Crystal record: PuIn2 (Cmmm)

PuIn2 was modelled from PuGa2 (P6/mmm) by replacing Ga by Al, then replacing Al by In.

How was it computed?
We optimised the atoms and lattice with plane-wave PBEsol in our DFT code, keeping the symmetry. We then ran the hybrid HISS (our DFT code) on the result.

Computing times, on virtual CPUs of a shared AMD EPYC server
Method | k-points | One run
PBEsol (our DFT code) | 9×9×9 | 2 min on 2 CPUs
MS1 (VASP) | 9×9×9 | not given
r2SCAN (VASP) | 9×9×9 | not given
HISS (our DFT code) | 7×7×7 | 6 min on 16 CPUs
One run is the wall time to compute the 6-atom cell from scratch, at fixed geometry with those k-points, plus any analysis of its bands, orbitals and charges, which differs between methods.

The relaxed crystal lies within 0.1 Å of the higher symmetry P6/mmm. In a test of crystals so near a higher symmetry, about one in twenty had stopped over 1 meV per atom short of its minimum. Several 5f metals to which DFT gives moments, such as δ-Pu and UAl2, really have no magnetic order. Spin-orbit coupling is strong in a 5f shell, and a method leaves it out unless its name or settings say otherwise. Spin-orbit coupling splits 5f bands by about 1 eV, so the gaps, masses and densities of states of a method without it are rough. Energies that count from Pu use its fcc form with parallel spins, and not the stable α phase. PBEsol: Without a Hubbard U, the 5f levels lie too near the Fermi level, and PBEsol's volumes for magnetic 5f compounds are typically 4 to 5% below the measured ones. HISS: A partly filled 5f shell can settle in one of several states, which need not be the lowest, nor the same in every cell. HISS tends to make a metal's bands too wide and its moments too large, so a GGA is often nearer to measurement. HISS is a doubly range-separated hybrid on PBE, with exact exchange only at middle range. The density of states is a broadened average over interpolated bands, and can be 20% or more from the value at the Fermi level itself. Bulk PuIn2 was computed with one antiparallel order, which can lower its symmetry. At its relaxed geometry under PBEsol, the parallel order ends about 70 meV per magnetic atom lower, so the moment, gap and stability given are not the ground state's.

Where are the atoms?
The crystal is orthorhombic (Cmmm). Its 6-atom cell in POSCAR format:
PuIn2
1.0
-5.0764 0 0
2.5382 -4.4153 -3.1708
2.5382 -4.4153 3.1708
In Pu
4 2
Direct
0.6675 0.4175 0.9175
0.3325 0.5825 0.0825
0.6675 0.9175 0.4175
0.3325 0.0825 0.5825
0 0 0
0 0.5 0.5

What does the calculation predict?
Property | PBEsol | HISS
Formation energy (eV/atom) | −0.305 | n/a
Volume per atom (Å³) | 23.69 | n/a
Density of states within 0.4 eV of E_F (states/eV per atom) | 2.47 | 0.33

It has no band gap in PBEsol, and the states at the Fermi level are mainly Pu f. It has none in HISS either. In VASP, PBEsol gives a formation energy of −0.259 eV/atom. r2SCAN in the program VASP disagrees on the volume per atom, giving 25.95 Å³. The machine-learned potential PET-OMat-S disagrees on the volume per atom, giving 25.57 Å³. The hybrid HSE06 in our DFT code has no result, as it relaxes the crystal to another structure.

What is known of its stability?
At 0 K, the machine-learned potential PET-OMat-S finds no imaginary vibration in a supercell of 48 atoms.